Tetragonal LuScNb2O8 from first principles

LuScNb2O8 was modelled from ScVO4 (I41/amd) by replacing 50% of the Sc by Lu in an ordered pattern, then replacing V by Nb.

Our DFT code relaxed the cell in HSE06, with our DFT code's soft PAW datasets, plane waves to 420 eV, Gaussian smearing of 0.02 eV. A copy was also relaxed with r2SCAN (our DFT code) and the machine-learned potential MACE-MPA-0.

Computing times, on virtual CPUs of a shared AMD EPYC server
Method | k-points | One run
HSE06 (our DFT code) | 6×6×6 | 54 s on 6 CPUs
r2SCAN (our DFT code) | 6×6×6 | 55 s on 1 CPU
mBJ (VASP) | 6×6×6 | not given
M06-SX (VASP) | 3×3×3 | not given
HSE06+BSE (VASP) | 5×5×5 | not given
MACE-MPA-0 | n/a | under 1 s on 1 CPU
One run is the wall time to compute the 12-atom cell from scratch, at fixed geometry with those k-points, plus any analysis of its bands, orbitals and charges, which differs between methods. The time of a method with +BSE in its name includes its semilocal bands and screening, but not the run whose gap it borrows.

A machine-learned potential finds that this structure, once disturbed, distorts and gains at least 16 meV per atom.

Property | HSE06 | r2SCAN | MACE-MPA-0
Band gap (eV) | 5.30 | 4.06 | n/a
Formation energy (eV/atom) | −3.095 | −3.232 | n/a
Volume per atom (Å³) | 13.51 | 13.50 | 13.93
Harmonic-mean electron mass (m_e) | n/a | 1.073 | n/a
Harmonic-mean hole mass (m_e) | n/a | 1.43 | n/a

In HSE06 the gap is direct. mBJ in the program VASP disagrees on the harmonic-mean hole mass, giving 1.84 m_e. TASK in the program GPAW has no result, as it didn't converge within the allowed steps.

At 0 K, HSE06 finds it unstable, with imaginary vibration at the zone centre (down to 30i cm⁻¹).

The crystal is tetragonal (I-4m2). Its primitive cell in POSCAR format:
LuScNb2O8
1.0
-3.5092 3.5092 3.2908
3.5092 -3.5092 3.2908
3.5092 3.5092 -3.2908
O Lu Sc Nb
8 1 1 2
Direct
0.1216 0.3159 0.8057
0.6295 0.928 0.7015
0.072 0.7736 0.7015
0.6841 0.4897 0.8057
0.5103 0.3159 0.1943
0.2264 0.928 0.2985
0.072 0.3705 0.2985
0.6841 0.8784 0.1943
0.75 0.25 0.5
0 0 0
0.5 0.5 0
0.25 0.75 0.5